Computed properties of NiRuAl6 (P-6m2)

NiRuAl6 was built from IrAgAl6 (P-6m2; itself made from IrAl3 by substitution) by replacing Ir by Ni, then replacing Ag by Ru.

VASP relaxed the cell in PBE, with PBE PAW potentials (Al, Ni, Ru_pv), a 500 eV cutoff, Gaussian smearing of 0.1 eV. A copy was also relaxed with the machine-learned potential PET-OMat-S.

Computing times, on virtual CPUs of a shared server
Method | k-points | One run
PBE (VASP) | 11×11×5 | 67 s on 1 CPU
PET-OMat-S | n/a | under 1 s on 1 CPU
One run is the wall time to compute the 8-atom cell from scratch, at fixed geometry with those k-points, plus any analysis of its bands, orbitals and charges, which differs between methods.

The density of states is a broadened average over interpolated bands, and can be 20% or more from the value at the Fermi level itself. The properties listed below are for a state with no moment on Ni.

Method | Formation energy (eV/atom) | Volume per atom (Å³) | Bulk modulus (GPa) | Density of states at E_F (states/eV per atom)
PBE | −0.425 | 15.05 | n/a | 0.35
PET-OMat-S | −0.432 | 15.06 | 125 | n/a

It has no band gap in PBE.

At 0 K, PET-OMat-S finds no imaginary vibration in a supercell of 32 atoms.

{"space_group": "P-6m2 (No. 187)", "abc_angstrom": [4.238, 4.238, 7.74], "angles": [90, 90, 120], "sites": [["Al", "1c", 0.3333, 0.6667, 0], ["Al", "1d", 0.3333, 0.6667, 0.5], ["Al", "2i", 0.6667, 0.3333, 0.3279], ["Al", "2g", 0, 0, 0.1728], ["Ru", "1e", 0.6667, 0.3333, 0], ["Ni", "1b", 0, 0, 0.5]]}